Relaxed structures: Hf2Nb3C5

In Hf2Nb3C5, one Nb atom in 9 (site 2 of 2) was replaced by Zr or W. All runs used one cell of 30 atoms, in which the atoms and the lattice relaxed.

Zr substituting for Nb (site 2 of 2) in Hf2Nb3C5 (C2/m), 1 in 9, relaxed in r2SCAN:
30
Lattice="-4.8289 2.788 0.0003 -0.0004 5.5752 0.0002 1.6103 -0.9297 -13.1669" pbc="T T T"
Zr 0.001 -0.001 -11.881
Nb -1.607 2.787 -11.9
Nb -3.217 5.574 -11.9
C -1.632 0.942 -10.565
C -3.195 3.73 -10.565
C 0 3.689 -10.565
Hf -3.222 1.86 -9.213
Hf 0 1.855 -9.213
Hf -1.607 4.647 -9.213
C 0 0 -7.856
C -1.609 2.787 -7.866
C -3.219 5.575 -7.866
Nb -1.608 0.928 -6.58
Nb -3.221 3.716 -6.576
Nb 0 3.719 -6.576
C -3.22 1.859 -5.29
C 0 1.858 -5.29
C -1.609 4.646 -5.29
Hf -0.001 0 -3.939
Hf -1.609 2.786 -3.943
Hf -3.218 5.576 -3.942
C -1.61 0.929 -2.599
C -3.219 3.717 -2.583
C 0 3.717 -2.583
Nb -3.212 1.854 -1.29
Nb -0.009 1.856 -1.29
Nb -1.612 4.655 -1.29
C -4.812 2.778 -0.028
C -1.61 2.807 -0.028
C -3.236 5.566 -0.028

Zr substituting for Nb (site 2 of 2) in Hf2Nb3C5 (C2/m), 1 in 9, relaxed in PBEsol:
30
Lattice="-4.7936 2.7676 0 -0.0003 5.5346 0 1.5979 -0.9225 -13.0765" pbc="T T T"
Zr 0.001 0 -11.802
Nb -1.596 2.767 -11.814
Nb -3.195 5.534 -11.814
C -1.622 0.936 -10.497
C -3.172 3.704 -10.496
C 0 3.662 -10.496
Hf -3.2 1.847 -9.149
Hf 0 1.841 -9.149
Hf -1.595 4.614 -9.149
C 0 0 -7.8
C -1.598 2.767 -7.81
C -3.196 5.535 -7.81
Nb -1.597 0.922 -6.534
Nb -3.197 3.689 -6.531
Nb 0 3.691 -6.531
C -3.196 1.845 -5.257
C 0 1.844 -5.257
C -1.598 4.613 -5.257
Hf 0 0 -3.913
Hf -1.598 2.767 -3.916
Hf -3.195 5.535 -3.916
C -1.598 0.923 -2.576
C -3.196 3.69 -2.563
C 0 3.69 -2.563
Nb -3.19 1.842 -1.283
Nb -0.007 1.843 -1.283
Nb -1.6 4.62 -1.283
C -4.776 2.758 -0.028
C -1.598 2.787 -0.027
C -3.213 5.525 -0.027

Zr substituting for Nb (site 2 of 2) in Hf2Nb3C5 (C2/m), 1 in 9, relaxed in HSE06:
30
Lattice="-4.809 2.7765 0.0004 -0.0006 5.552 0.0002 1.6039 -0.926 -13.1189" pbc="T T T"
Nb -1.6 2.775 -11.863
Nb -3.204 5.55 -11.863
Zr 0.001 -0.001 -11.839
C -1.626 0.939 -10.539
C -3.181 3.715 -10.538
C 0 3.673 -10.538
Hf 0 1.847 -9.183
Hf -3.209 1.853 -9.183
Hf -1.6 4.628 -9.183
C 0 0 -7.819
C -1.603 2.775 -7.83
C -3.205 5.552 -7.83
Nb -1.6 0.924 -6.556
Nb -3.208 3.7 -6.551
Nb 0 3.704 -6.551
C 0 1.85 -5.278
C -3.207 1.852 -5.278
C -1.602 4.627 -5.278
Hf -0.001 0.001 -3.92
Hf -1.603 2.774 -3.924
Hf -3.204 5.553 -3.924
C -1.603 0.926 -2.579
C -3.206 3.702 -2.561
C 0 3.701 -2.561
Nb -3.195 1.845 -1.281
Nb -0.013 1.846 -1.281
Nb -1.606 4.64 -1.28
C -4.793 2.767 -0.028
C -1.603 2.794 -0.028
C -3.222 5.543 -0.028

W substituting for Nb (site 2 of 2) in Hf2Nb3C5 (C2/m), 1 in 9, relaxed in r2SCAN:
30
Lattice="-4.8057 2.7745 0.0002 0.0001 5.5493 0.0001 1.6023 -0.9251 -13.0843" pbc="T T T"
C 1.592 -0.919 -13.063
C 0 1.837 -13.063
C -1.591 4.63 -13.063
W -0.001 0.001 -11.864
Nb -1.603 2.775 -11.825
Nb -3.204 5.55 -11.825
C -1.587 0.916 -10.547
C -3.218 3.691 -10.547
C 0 3.716 -10.547
Hf -3.202 1.849 -9.18
Hf 0 1.851 -9.18
Hf -1.603 4.623 -9.18
C 0 0 -7.851
C -1.602 2.774 -7.838
C -3.203 5.549 -7.838
Nb -1.6 0.924 -6.544
Nb -3.205 3.698 -6.546
Nb 0 3.701 -6.546
C -3.204 1.85 -5.252
C 0.001 1.85 -5.253
C -1.601 4.624 -5.253
Hf 0 0 -3.913
Hf -1.602 2.775 -3.912
Hf -3.204 5.549 -3.912
C -3.203 3.699 -2.552
C 0.001 3.699 -2.552
C -1.602 0.925 -2.537
Nb -3.208 1.852 -1.236
Nb 0.007 1.852 -1.235
Nb -1.6 4.618 -1.235

W substituting for Nb (site 2 of 2) in Hf2Nb3C5 (C2/m), 1 in 9, relaxed in PBEsol:
30
Lattice="-4.7716 2.7549 0.0005 0 5.5098 0.0002 1.5915 -0.9189 -13" pbc="T T T"
C 1.58 -0.912 -12.98
C 0.001 1.823 -12.979
C -1.578 4.598 -12.979
W 0 0 -11.766
Nb -1.591 2.754 -11.749
Nb -3.181 5.51 -11.749
C -1.573 0.908 -10.481
C -3.197 3.663 -10.481
C 0.001 3.692 -10.481
Hf -3.177 1.834 -9.121
Hf 0.001 1.84 -9.121
Hf -1.593 4.589 -9.121
C 0.001 0 -7.794
C -1.59 2.754 -7.782
C -3.18 5.51 -7.782
Nb -1.589 0.917 -6.502
Nb -3.182 3.672 -6.503
Nb 0.001 3.674 -6.503
C -3.181 1.837 -5.223
C 0.001 1.837 -5.224
C -1.59 4.591 -5.223
Hf 0 0 -3.887
Hf -1.59 2.755 -3.887
Hf -3.181 5.51 -3.886
C -1.59 0.918 -2.52
C -3.181 3.673 -2.532
C 0.001 3.673 -2.532
Nb -3.183 1.838 -1.235
Nb 0.004 1.838 -1.234
Nb -1.59 4.587 -1.234

W substituting for Nb (site 2 of 2) in Hf2Nb3C5 (C2/m), 1 in 9, relaxed in HSE06:
30
Lattice="-4.7851 2.7627 0 0.0004 5.526 0 1.595 -0.9209 -13.0385" pbc="T T T"
C 1.59 -0.918 -13.02
C 0 1.835 -13.019
C -1.589 4.608 -13.019
W -0.001 0.001 -11.841
Nb -1.598 2.763 -11.785
Nb -3.191 5.528 -11.785
C -1.585 0.915 -10.52
C -3.2 3.678 -10.52
C 0 3.696 -10.52
Hf 0 1.842 -9.151
Hf -1.595 4.605 -9.151
Hf -3.189 1.841 -9.15
C 0 0 -7.817
C -1.595 2.763 -7.802
C -3.19 5.526 -7.802
Nb -1.593 0.92 -6.521
Nb -3.192 3.682 -6.524
Nb 0.001 3.686 -6.524
C -3.191 1.842 -5.24
C 0 1.842 -5.241
C -1.594 4.605 -5.241
Hf 0 0 -3.896
Hf -1.595 2.763 -3.896
Hf -3.19 5.526 -3.896
C -1.595 0.921 -2.516
C -3.19 3.683 -2.532
C 0.001 3.684 -2.532
Nb -3.199 1.847 -1.224
Nb 0.011 1.845 -1.224
Nb -1.593 4.594 -1.224
